Relaxed structures: Cu2ZnSnS4

In Cu2ZnSnS4, one Sn atom in 4 was replaced by Ag, Cd or Au. All runs used one cell of 32 atoms, in which the atoms and the lattice relaxed.

Ag substituting for Sn in Cu2ZnSnS4 (I-4), 1 in 4, relaxed in r2SCAN:
{"group": "I-4", "cell": {"a": 7.648, "c": 21.549}, "sites": [["Ag", "2b", 0, 0, 0.5], ["Cu", "4e", 0, 0, 0.2521], ["Cu", "4f", 0, 0.5, 0.5045], ["Cu", "8g", 0.2456, 0.7464, 0.8754], ["S", "8g", 0.0023, 0.7647, 0.8134], ["S", "8g", 0.0026, 0.262, 0.0644], ["S", "8g", 0.0035, 0.76, 0.316], ["S", "8g", 0.0074, 0.2642, 0.565], ["Sn", "2a", 0, 0, 0], ["Sn", "2c", 0, 0.5, 0.25], ["Sn", "2d", 0, 0.5, 0.75], ["Zn", "8g", 0.2411, 0.7476, 0.6224]]}

Ag substituting for Sn in Cu2ZnSnS4 (I-4), 1 in 4, relaxed in PBEsol:
{"group": "I-4", "cell": {"a": 7.594, "c": 21.333}, "sites": [["Ag", "2b", 0, 0, 0.5], ["Cu", "4e", 0, 0, 0.2516], ["Cu", "4f", 0, 0.5, 0.5036], ["Cu", "8g", 0.2462, 0.7473, 0.8757], ["S", "8g", 0.0032, 0.767, 0.8144], ["S", "8g", 0.0036, 0.2653, 0.0648], ["S", "8g", 0.0048, 0.7635, 0.3164], ["S", "8g", 0.0086, 0.2636, 0.5641], ["Sn", "2a", 0, 0, 0], ["Sn", "2c", 0, 0.5, 0.25], ["Sn", "2d", 0, 0.5, 0.75], ["Zn", "8g", 0.2407, 0.7482, 0.6221]]}

Ag substituting for Sn in Cu2ZnSnS4 (I-4), 1 in 4, relaxed in r2SCAN+D3(BJ)-ATM:
{"group": "I-4", "cell": {"a": 7.62, "c": 21.435}, "sites": [["Ag", "2b", 0, 0, 0.5], ["Cu", "4e", 0, 0, 0.2521], ["Cu", "4f", 0, 0.5, 0.5042], ["Cu", "8g", 0.2457, 0.7466, 0.8754], ["S", "8g", 0.0023, 0.765, 0.8135], ["S", "8g", 0.0026, 0.2624, 0.0645], ["S", "8g", 0.0035, 0.7603, 0.3161], ["S", "8g", 0.0077, 0.2643, 0.5648], ["Sn", "2a", 0, 0, 0], ["Sn", "2c", 0, 0.5, 0.25], ["Sn", "2d", 0, 0.5, 0.75], ["Zn", "8g", 0.241, 0.7477, 0.6223]]}

Cd substituting for Sn in Cu2ZnSnS4 (I-4), 1 in 4, relaxed in r2SCAN:
{"group": "I-4", "cell": {"a": 7.636, "c": 21.755}, "sites": [["Cd", "2b", 0, 0, 0.5], ["Cu", "4e", 0, 0, 0.253], ["Cu", "4f", 0, 0.5, 0.5025], ["Cu", "8g", 0.2462, 0.7484, 0.8746], ["S", "8g", 0.0027, 0.7658, 0.8124], ["S", "8g", 0.0031, 0.2617, 0.0645], ["S", "8g", 0.0034, 0.7591, 0.3161], ["S", "8g", 0.006, 0.2672, 0.5666], ["Sn", "2a", 0, 0, 0], ["Sn", "2c", 0, 0.5, 0.25], ["Sn", "2d", 0, 0.5, 0.75], ["Zn", "8g", 0.2436, 0.7458, 0.6235]]}

Cd substituting for Sn in Cu2ZnSnS4 (I-4), 1 in 4, relaxed in PBEsol:
{"group": "I-4", "cell": {"a": 7.576, "c": 21.589}, "sites": [["Cd", "2b", 0, 0, 0.5], ["Cu", "4e", 0, 0, 0.2529], ["Cu", "4f", 0, 0.5, 0.5017], ["Cu", "8g", 0.246, 0.7493, 0.8747], ["S", "8g", 0.0036, 0.7685, 0.8131], ["S", "8g", 0.0042, 0.2648, 0.0649], ["S", "8g", 0.0048, 0.7622, 0.3166], ["S", "8g", 0.0072, 0.2681, 0.5662], ["Sn", "2a", 0, 0, 0], ["Sn", "2c", 0, 0.5, 0.25], ["Sn", "2d", 0, 0.5, 0.75], ["Zn", "8g", 0.2434, 0.7462, 0.6234]]}

Cd substituting for Sn in Cu2ZnSnS4 (I-4), 1 in 4, relaxed in r2SCAN+D3(BJ)-ATM:
{"group": "I-4", "cell": {"a": 7.603, "c": 21.67}, "sites": [["Cd", "2b", 0, 0, 0.5], ["Cu", "4e", 0, 0, 0.2532], ["Cu", "4f", 0, 0.5, 0.5023], ["Cu", "8g", 0.246, 0.7488, 0.8745], ["S", "8g", 0.0026, 0.7662, 0.8124], ["S", "8g", 0.0032, 0.262, 0.0646], ["S", "8g", 0.0034, 0.7593, 0.3162], ["S", "8g", 0.0062, 0.2674, 0.5666], ["Sn", "2a", 0, 0, 0], ["Sn", "2c", 0, 0.5, 0.25], ["Sn", "2d", 0, 0.5, 0.75], ["Zn", "8g", 0.2436, 0.7458, 0.6235]]}

Au substituting for Sn in Cu2ZnSnS4 (I-4), 1 in 4, relaxed in r2SCAN:
{"group": "I-4", "cell": {"a": 7.66, "c": 21.432}, "sites": [["Au", "2b", 0, 0, 0.5], ["Cu", "4e", 0, 0, 0.2512], ["Cu", "4f", 0, 0.5, 0.5039], ["Cu", "8g", 0.2449, 0.254, 0.624], ["S", "8g", 0.0022, 0.7633, 0.8142], ["S", "8g", 0.003, 0.2618, 0.0645], ["S", "8g", 0.0035, 0.7608, 0.3159], ["S", "8g", 0.0069, 0.2626, 0.5633], ["Sn", "2a", 0, 0, 0], ["Sn", "2c", 0, 0.5, 0.25], ["Sn", "2d", 0, 0.5, 0.75], ["Zn", "8g", 0.2414, 0.7489, 0.6221]]}

Au substituting for Sn in Cu2ZnSnS4 (I-4), 1 in 4, relaxed in PBEsol:
{"group": "I-4", "cell": {"a": 7.602, "c": 21.265}, "sites": [["Au", "2b", 0, 0, 0.5], ["Cu", "4e", 0, 0, 0.2509], ["Cu", "4f", 0, 0.5, 0.5031], ["Cu", "8g", 0.2462, 0.2534, 0.624], ["S", "8g", 0.0033, 0.7659, 0.815], ["S", "8g", 0.004, 0.2651, 0.0648], ["S", "8g", 0.0048, 0.7641, 0.3163], ["S", "8g", 0.0082, 0.2626, 0.5629], ["Sn", "2a", 0, 0, 0], ["Sn", "2c", 0, 0.5, 0.25], ["Sn", "2d", 0, 0.5, 0.75], ["Zn", "8g", 0.2412, 0.7491, 0.622]]}

Au substituting for Sn in Cu2ZnSnS4 (I-4), 1 in 4, relaxed in r2SCAN+D3(BJ)-ATM:
{"group": "I-4", "cell": {"a": 7.63, "c": 21.333}, "sites": [["Au", "2b", 0, 0, 0.5], ["Cu", "4e", 0, 0, 0.2512], ["Cu", "4f", 0, 0.5, 0.5036], ["Cu", "8g", 0.2453, 0.254, 0.6241], ["S", "8g", 0.0021, 0.7637, 0.8143], ["S", "8g", 0.0031, 0.2622, 0.0646], ["S", "8g", 0.0036, 0.7611, 0.3159], ["S", "8g", 0.0072, 0.2628, 0.5632], ["Sn", "2a", 0, 0, 0], ["Sn", "2c", 0, 0.5, 0.25], ["Sn", "2d", 0, 0.5, 0.75], ["Zn", "8g", 0.2413, 0.749, 0.622]]}
